Computed properties of In2AlGa5P6Sb2 (Pm)

In2AlGa5P6Sb2 was built from InAl3P3Sb (R3m; itself made from AlP by substitution) by replacing 83.3% of the Al by Ga in an ordered pattern.

Method
r2SCAN: meta-GGA DFT (VASP), gave the structure
HSE06: hybrid DFT (VASP), at the r2SCAN geometry

Computing times, on virtual CPUs of a shared Intel Xeon server
Method | k-points | One run
r2SCAN (VASP) | 7×4×2 | 3.7 min on 6 CPUs
M05 (VASP) | 4×2×1 | 11 min on 8 CPUs
HSE06 (VASP) | 4×2×1 | 5.1 min on 8 CPUs
One run is the wall time to compute the 16-atom cell from scratch, at fixed geometry with those k-points, plus any analysis of its bands, orbitals and charges, which differs between methods.

Spin-orbit coupling is left out of the properties listed below, though the crystal holds Sb. The formation energy's elemental references include orthorhombic P.

Structure
The crystal is monoclinic, Pm (No. 6), with a = 7.029 Å, b = 4.059 Å, c = 13.523 Å, β = 100.0°. Its sites are Ga 1a (0.994, 0, 0.9834), 1a (0.249, 0, 0.7508), 1b (0.751, 1/2, 0.7513), 1a (0.753, 0, 0.2592), 1b (0.252, 1/2, 0.2589); Al 1b (0.495, 1/2, 0.9804); P 1a (0.935, 0, 0.8063), 1b (0.435, 1/2, 0.8038), 1a (0.191, 0, 0.5739), 1b (0.692, 1/2, 0.5743), 1b (0.937, 1/2, 0.3130), 1a (0.437, 0, 0.3131); In 1b (0.002, 1/2, 0.5050), 1a (0.502, 0, 0.5055); Sb 1a (0.687, 0, 0.0608), 1b (0.188, 1/2, 0.0603).

Properties
Method | Band gap (eV) | Formation energy (eV/atom) | Volume per atom (Å³)
r2SCAN | 0.02 | −0.346 | 23.75
HSE06 | 0.40 | n/a | n/a

The r2SCAN gap is so narrow that the bands may be crossed or inverted. M05 typically makes a semiconductor's gap 0.8 eV too wide. The hybrid M05 in the program VASP disagrees on the band gap, giving 0.96 eV. PBEsol in the program VASP disagrees on the formation energy, giving −0.221 eV/atom.

Stability
At 0 K, the machine-learned potential PET-OMAD-S finds no imaginary vibration in a supercell of 64 atoms. Its r2SCAN energy of mixing from InAl3P3Sb and InGa3P3Sb in the R3m structure is +15 meV/atom.